Relaxed structures: W5MoAl2

One point defect at a time was put into W5MoAl2: Al vacancy; Mo vacancy. The perfect cell has 32 atoms. Its lattice was held, and the atoms relaxed.

A neutral Al vacancy in W5MoAl2 (P-4m2), 32-atom cell, relaxed in r2SCAN:
{"group": "Imm2", "cell": {"a": 9.956, "b": 9.956, "c": 9.892}, "sites": [["Al", "2a", 0, 0, 0.3759], ["Al", "2b", 0, 0.5, 0.3756], ["Al", "2b", 0, 0.5, 0.8756], ["Al", "8e", 0.25, 0.25, 0.6242], ["Mo", "4c", 0.2455, 0, 0.9987], ["Mo", "4c", 0.2498, 0.5, 0.0002], ["W", "4c", 0.2451, 0, 0.7513], ["W", "4c", 0.25, 0, 0.2497], ["W", "4d", 0, 0.124, 0.6306], ["W", "4d", 0, 0.1241, 0.121], ["W", "4d", 0, 0.3747, 0.1259], ["W", "4d", 0, 0.3747, 0.6253], ["W", "8e", 0.1239, 0.2456, 0.8744], ["W", "8e", 0.1251, 0.2497, 0.3743]]}

A neutral Al vacancy in W5MoAl2 (P-4m2), 32-atom cell, relaxed in PBEsol:
{"group": "Imm2", "cell": {"a": 9.918, "b": 9.918, "c": 9.854}, "sites": [["Al", "2a", 0, 0, 0.376], ["Al", "2b", 0, 0.5, 0.3757], ["Al", "2b", 0, 0.5, 0.8758], ["Al", "8e", 0.25, 0.25, 0.6241], ["Mo", "4c", 0.2454, 0, 0.9988], ["Mo", "4c", 0.2498, 0.5, 0.0002], ["W", "4c", 0.2448, 0, 0.7514], ["W", "4c", 0.2499, 0, 0.2497], ["W", "4d", 0, 0.124, 0.6308], ["W", "4d", 0, 0.124, 0.1206], ["W", "4d", 0, 0.3747, 0.1258], ["W", "4d", 0, 0.3747, 0.6254], ["W", "8e", 0.1239, 0.2453, 0.8744], ["W", "8e", 0.1251, 0.2498, 0.3743]]}

A neutral Mo vacancy in W5MoAl2 (P-4m2), 32-atom cell, relaxed in r2SCAN:
{"group": "I-4m2", "cell": {"a": 9.956, "c": 9.892}, "sites": [["Al", "8i", 0, 0.2448, 0.619], ["Al", "8i", 0, 0.2475, 0.1218], ["Mo", "2a", 0, 0, 0], ["Mo", "4f", 0, 0.5, 0.5003], ["W", "2c", 0, 0.5, 0.25], ["W", "2d", 0, 0.5, 0.75], ["W", "4e", 0, 0, 0.2597], ["W", "16j", 0.1248, 0.2536, 0.3697], ["W", "16j", 0.1248, 0.2512, 0.8734]]}

A neutral Mo vacancy in W5MoAl2 (P-4m2), 32-atom cell, relaxed in PBEsol:
{"group": "I-4m2", "cell": {"a": 9.918, "c": 9.854}, "sites": [["Al", "8i", 0, 0.2439, 0.6185], ["Al", "8i", 0, 0.2474, 0.1216], ["Mo", "2a", 0, 0, 0], ["Mo", "4f", 0, 0.5, 0.5004], ["W", "2c", 0, 0.5, 0.25], ["W", "2d", 0, 0.5, 0.75], ["W", "4e", 0, 0, 0.2596], ["W", "16j", 0.1249, 0.2512, 0.8733], ["W", "16j", 0.1249, 0.2537, 0.3699]]}
